Relaxed structures: Mg3CO

Hydrostatic pressure was applied to Mg3CO. The atoms and the lattice relaxed at each pressure.

Mg3CO (Cmme), at 4 GPa, relaxed in PBE (VASP):
{"group": "Cmme", "cell": {"a": 7.212, "b": 7.384, "c": 5.065}, "sites": [["C", "4d", 0, 0, 0.5], ["Mg", "4g", 0, 0.25, 0.3018], ["Mg", "8l", 0.25, 0, 0.2519], ["O", "4e", 0.25, 0.25, 0]]}

Mg3CO (Cmme), at 8 GPa, relaxed in PBE (VASP):
{"group": "Cmme", "cell": {"a": 7.141, "b": 7.278, "c": 4.982}, "sites": [["C", "4d", 0, 0, 0.5], ["Mg", "4g", 0, 0.25, 0.2898], ["Mg", "8l", 0.25, 0, 0.2522], ["O", "4e", 0.25, 0.25, 0]]}

Mg3CO (Cmme), at 16 GPa, relaxed in PBE (VASP):
{"group": "Cmme", "cell": {"a": 7.036, "b": 7.092, "c": 4.856}, "sites": [["C", "4d", 0, 0, 0.5], ["Mg", "4g", 0, 0.25, 0.2726], ["Mg", "8l", 0.25, 0, 0.2527], ["O", "4e", 0.25, 0.25, 0]]}
